La3CuPbSe7 (P63)

La3CuPbSe7 was built from La3CuSnSe7 (P63) by replacing Sn by Pb.

Method
Structure relaxed by r2SCAN in the program VASP. Also run on that structure: the hybrid HSE06 (VASP). Relaxed separately: PBEsol (VASP) and the machine-learned potential PET-OMat-S.

Computing times, on virtual CPUs of a shared Intel Xeon server
Method | k-points | One run
r2SCAN (VASP) | 2×2×4 | 6.2 min on 16 CPUs
PBEsol (VASP) | 2×2×4 | 4.6 min on 6 CPUs
LAK (VASP) | 2×2×4 | 12 min on 8 CPUs
MGGAC (VASP) | 2×2×4 | 8.3 min on 8 CPUs
r2SCANh (VASP) | 1×1×2 | 4.9 min on 8 CPUs
HSE06 (VASP) | 1×1×2 | 4.1 min on 8 CPUs
PET-OMat-S | n/a | under 1 s on 1 CPU
One run is the wall time to compute the 24-atom cell from scratch, at fixed geometry with those k-points, plus any analysis of its bands, orbitals and charges, which differs between methods.

Spin-orbit coupling is left out of the properties listed below, though the crystal holds Pb.

Properties
Property | Method and value
Band gap (eV) | r2SCAN gives 0.59, HSE06 gives 1.17, PBEsol gives 0.16
Formation energy (eV/atom) | r2SCAN gives −1.579, PBEsol gives −1.339, PET-OMat-S gives −1.344
Volume per atom (Å³) | r2SCAN gives 26.96, PBEsol gives 25.65, PET-OMat-S gives 27.10
Bulk modulus (GPa) | PET-OMat-S gives 43
Harmonic-mean electron mass (m_e) | r2SCAN gives 0.447
Harmonic-mean hole mass (m_e) | r2SCAN gives 0.97

In r2SCAN the conduction edge is mainly Se p and Pb s.

Stability
At 0 K, PET-OMat-S finds no imaginary vibration in a supercell of 48 atoms.

Structure
data_La3CuPbSe7
_symmetry_space_group_name_H-M 'P63'
_symmetry_Int_Tables_number 173
_cell_length_a 10.759
_cell_length_b 10.759
_cell_length_c 6.455
_cell_angle_alpha 90
_cell_angle_beta 90
_cell_angle_gamma 120
loop_
_atom_site_label
_atom_site_fract_x
_atom_site_fract_y
_atom_site_fract_z
Cu1 0 0 0.0442
Se1 0.6667 0.3333 0.3235
Se2 0.0797 0.512 0.2436
Se3 0.2529 0.1007 0.0311
Pb1 0.3333 0.6667 0.4223
La1 0.3559 0.1385 0.4962

Pb has 4 Se at 2.59 to 2.65 Å.